Relaxed structures: Rb2WClBr5

In Rb2WClBr5, one Br atom in 20 (site 1 of 2) was replaced by Se or I. All runs used one cell of 36 atoms, in which the atoms and the lattice relaxed.

Rb2WClBr5 (I4mm), relaxed in r2SCAN+SOC:
{"group": "I4mm", "cell": {"a": 7.45, "c": 10.342}, "sites": [["Br", "2a", 0, 0, 0.4934], ["Br", "8c", 0.2408, 0.2408, 0.25], ["Cl", "2a", 0, 0, 0.0203], ["Rb", "4b", 0, 0.5, 0.0002], ["W", "2a", 0, 0, 0.2493]]}

Se substituting for Br (site 1 of 2) in Rb2WClBr5 (I4mm), 1 in 20, relaxed in r2SCAN:
{"group": "I4mm", "cell": {"a": 10.545, "c": 20.519}, "sites": [["Br", "2a", 0, 0, 0.7555], ["Br", "4b", 0, 0.5, 0.0041], ["Br", "8d", 0, 0.2402, 0.8777], ["Br", "8d", 0, 0.2412, 0.3716], ["Br", "8d", 0, 0.2595, 0.6263], ["Br", "8d", 0, 0.2597, 0.1264], ["Cl", "2a", 0, 0, 0.4825], ["Cl", "2a", 0, 0, 0.9933], ["Cl", "4b", 0, 0.5, 0.2417], ["Rb", "8c", 0.2412, 0.2412, 0.4992], ["Rb", "8c", 0.2469, 0.2469, 0.7517], ["Se", "2a", 0, 0, 0.2473], ["W", "2a", 0, 0, 0.3579], ["W", "2a", 0, 0, 0.8791], ["W", "4b", 0, 0.5, 0.1269]]}

Se substituting for Br (site 1 of 2) in Rb2WClBr5 (I4mm), 1 in 20, relaxed in PBEsol:
{"group": "I4mm", "cell": {"a": 10.337, "c": 20.345}, "sites": [["Br", "2a", 0, 0, 0.7551], ["Br", "4b", 0, 0.5, 0.004], ["Br", "8d", 0, 0.2432, 0.8779], ["Br", "8d", 0, 0.2437, 0.3706], ["Br", "8d", 0, 0.2565, 0.6266], ["Br", "8d", 0, 0.2568, 0.1271], ["Cl", "2a", 0, 0, 0.4814], ["Cl", "2a", 0, 0, 0.994], ["Cl", "4b", 0, 0.5, 0.243], ["Rb", "8c", 0.2416, 0.2416, 0.4992], ["Rb", "8c", 0.2466, 0.2466, 0.7517], ["Se", "2a", 0, 0, 0.2447], ["W", "2a", 0, 0, 0.3568], ["W", "2a", 0, 0, 0.8791], ["W", "4b", 0, 0.5, 0.1276]]}

Se substituting for Br (site 1 of 2) in Rb2WClBr5 (I4mm), 1 in 20, relaxed in r2SCAN+SOC:
{"group": "I4mm", "cell": {"a": 10.557, "c": 20.597}, "sites": [["Br", "2a", 0, 0, 0.7556], ["Br", "4b", 0, 0.5, 0.0043], ["Br", "8d", 0, 0.2402, 0.8775], ["Br", "8d", 0, 0.2408, 0.3718], ["Br", "8d", 0, 0.2595, 0.6264], ["Br", "8d", 0, 0.2599, 0.1265], ["Cl", "2a", 0, 0, 0.4823], ["Cl", "2a", 0, 0, 0.9927], ["Cl", "4b", 0, 0.5, 0.2416], ["Rb", "8c", 0.2414, 0.2414, 0.4993], ["Rb", "8c", 0.2466, 0.2466, 0.7516], ["Se", "2a", 0, 0, 0.2479], ["W", "2a", 0, 0, 0.3583], ["W", "2a", 0, 0, 0.8788], ["W", "4b", 0, 0.5, 0.1269]]}

I substituting for Br (site 1 of 2) in Rb2WClBr5 (I4mm), 1 in 20, relaxed in r2SCAN:
{"group": "I4mm", "cell": {"a": 10.544, "c": 20.791}, "sites": [["Br", "2a", 0, 0, 0.7542], ["Br", "4b", 0, 0.5, 0.003], ["Br", "8d", 0, 0.2405, 0.3782], ["Br", "8d", 0, 0.2405, 0.8753], ["Br", "8d", 0, 0.2595, 0.6247], ["Br", "8d", 0, 0.2604, 0.1227], ["Cl", "2a", 0, 0, 0.4926], ["Cl", "2a", 0, 0, 0.9894], ["Cl", "4b", 0, 0.5, 0.2381], ["I", "2a", 0, 0, 0.2479], ["Rb", "8c", 0.2459, 0.2459, 0.7501], ["Rb", "8c", 0.2489, 0.2489, 0.5001], ["W", "2a", 0, 0, 0.3784], ["W", "2a", 0, 0, 0.876], ["W", "4b", 0, 0.5, 0.1241]]}

I substituting for Br (site 1 of 2) in Rb2WClBr5 (I4mm), 1 in 20, relaxed in PBEsol:
{"group": "I4mm", "cell": {"a": 10.349, "c": 20.572}, "sites": [["Br", "2a", 0, 0, 0.7534], ["Br", "4b", 0, 0.5, 0.0022], ["Br", "8d", 0, 0.2432, 0.8753], ["Br", "8d", 0, 0.2433, 0.3779], ["Br", "8d", 0, 0.2567, 0.6246], ["Br", "8d", 0, 0.2576, 0.1228], ["Cl", "2a", 0, 0, 0.4929], ["Cl", "2a", 0, 0, 0.9902], ["Cl", "4b", 0, 0.5, 0.2388], ["I", "2a", 0, 0, 0.2472], ["Rb", "8c", 0.2457, 0.2457, 0.7504], ["Rb", "8c", 0.2493, 0.2493, 0.5002], ["W", "2a", 0, 0, 0.3782], ["W", "2a", 0, 0, 0.876], ["W", "4b", 0, 0.5, 0.124]]}

I substituting for Br (site 1 of 2) in Rb2WClBr5 (I4mm), 1 in 20, relaxed in r2SCAN+SOC:
{"group": "I4mm", "cell": {"a": 10.566, "c": 20.884}, "sites": [["Br", "2a", 0, 0, 0.7544], ["Br", "4b", 0, 0.5, 0.0033], ["Br", "8d", 0, 0.2403, 0.3783], ["Br", "8d", 0, 0.2403, 0.8752], ["Br", "8d", 0, 0.2597, 0.6246], ["Br", "8d", 0, 0.2606, 0.1228], ["Cl", "2a", 0, 0, 0.4923], ["Cl", "2a", 0, 0, 0.9891], ["Cl", "4b", 0, 0.5, 0.2378], ["I", "2a", 0, 0, 0.2483], ["Rb", "8c", 0.2457, 0.2457, 0.7501], ["Rb", "8c", 0.2491, 0.2491, 0.5001], ["W", "2a", 0, 0, 0.3785], ["W", "2a", 0, 0, 0.8759], ["W", "4b", 0, 0.5, 0.1241]]}
